Relaxed structures: CaAu3Sn3

Films of CaAu3Sn3 were cut with (010) or (110) faces. Each has the bulk's composition, and bare surfaces. Indices refer to the conventional cell of the ordered crystal (P21/m). The in-plane lattice was held at the bulk's, and all atoms relaxed.

The (110) surface of CaAu3Sn3 (P21/m), 8.0 Å film, relaxed in r2SCAN:
28
Lattice="9.2862 0.0161 0 -3.8037 8.9435 0 0 0 20.7577" pbc="T T F"
Sn -0.352 7.712 6.524
Sn 1.696 1.69 7.237
Au 8.391 0.863 7.522
Ca 4.966 6.766 7.476
Au 1.487 5.893 7.678
Sn 2.165 8.631 7.909
Au -1.568 5.722 8.158
Sn 6.724 3.229 8.683
Au 0.267 3.578 8.866
Au -1.868 8.392 8.889
Sn 3.204 4.223 9.042
Au 3.619 7.18 10.122
Sn 3.185 1.488 10.213
Ca 0.421 6.622 10.341
Ca 8.878 0.963 10.417
Sn 6.115 6.098 10.545
Au 5.681 0.406 10.636
Sn 6.096 3.362 11.715
Au -0.253 3.991 11.892
Au -1.923 8.121 11.869
Sn 2.575 4.356 12.074
Au 1.581 1.847 12.599
Sn 3.331 7.898 12.849
Au 7.812 1.692 13.079
Au 0.908 6.723 13.236
Ca 4.333 0.82 13.282
Sn -1.683 5.879 13.521
Sn -3.439 8.801 14.234

The (110) surface of CaAu3Sn3 (P21/m), 8.0 Å film, relaxed in PBEsol:
28
Lattice="9.1095 -0.0008 0 -3.7473 8.8361 0 0 0 20.7577" pbc="T T F"
Sn -0.351 7.641 6.54
Sn 1.797 1.703 7.259
Ca 4.903 6.728 7.451
Au 8.313 0.914 7.592
Au 1.491 5.828 7.7
Sn 2.135 8.59 7.949
Au -1.49 5.588 8.119
Sn 6.591 3.118 8.78
Au -1.894 8.255 8.885
Au 0.331 3.514 8.965
Sn 3.269 4.167 8.97
Au 3.48 7.01 10.084
Sn 3.103 1.462 10.245
Ca 0.377 6.595 10.293
Ca 8.732 0.877 10.465
Sn 6.006 6.01 10.513
Au 5.629 0.462 10.674
Sn 5.839 3.305 11.788
Au -0.331 3.959 11.793
Au -1.854 8.054 11.872
Sn 2.518 4.354 11.978
Au 1.489 1.885 12.638
Sn 3.227 7.718 12.808
Au 7.618 1.644 13.057
Au 0.796 6.557 13.166
Ca 4.206 0.744 13.307
Sn -1.798 5.77 13.498
Sn -3.397 8.668 14.217
